Monoclinic Co5Ni4Ag3 from first principles

This crystal was derived from Co5Ni4Cu3 (Cm; itself made from Co by substitution) by replacing Cu by Ag.

How was it computed?
PBEsol: plane-wave DFT, gave the structure
MACE-MPA-0: machine-learned potential, relaxed for itself
r2SCAN: meta-GGA DFT, relaxed for itself

Computing times, on virtual CPUs of a shared AMD EPYC server
Method | k-points | One run
PBEsol | 13×13×13 | 8.6 min on 16 CPUs
r2SCAN | 13×13×13 | 2.8 min on 16 CPUs
MACE-MPA-0 | n/a | under 1 s on 1 CPU
One run is the wall time to compute the 12-atom cell from scratch, at fixed geometry with those k-points, plus any analysis of its bands, orbitals and charges, which differs between methods.

Bulk Co5Ni4Ag3 was computed with parallel spins. At its relaxed geometry under PBEsol, the lower of two antiparallel starts ends within 15 meV per magnetic atom, so the true order is left open. A review of the runs doubts the spin moment per atom, formation energy and volume per atom from r2SCAN, as this method may have relaxed the cell to another structure than the given one.

What does the calculation predict?
Property | Method and value
Formation energy (eV/atom) | PBEsol gives 0.228, MACE-MPA-0 gives 0.225, r2SCAN gives 0.220
Spin moment per atom (μB) | PBEsol gives 0.89, r2SCAN gives 1.03
Volume per atom (Å³) | PBEsol gives 12.04, MACE-MPA-0 gives 12.79, r2SCAN gives 12.56
Bulk modulus (GPa) | MACE-MPA-0 gives 145

It has no band gap in PBEsol, and the states at the Fermi level are mainly Co d and Ni d.

What is known of its stability?
At 0 K, MACE-MPA-0 finds no imaginary vibration at the zone centre. In PBEsol it is unstable against its elements.

Where are the atoms?
The crystal is monoclinic, Cm (No. 8), with a = 9.345 Å, b = 2.582 Å, c = 12.624 Å, β = 108.4°. Its sites are Co 2a (0.197, 0, 0.0547), 2a (0.456, 0, 0.6039), 2a (0.863, 0, 0.7310), 2a (0.790, 0, 0.4652), 2a (0.492, 0, 0.0860); Ni 2a (0.819, 0, 0.9448), 2a (0.515, 0, 0.9008), 2a (0.178, 0, 0.5789), 2a (0.875, 0, 0.1965); Ag 2a (0.148, 0, 0.7759), 2a (0.174, 0, 0.2693), 2a (0.494, 0, 0.3930).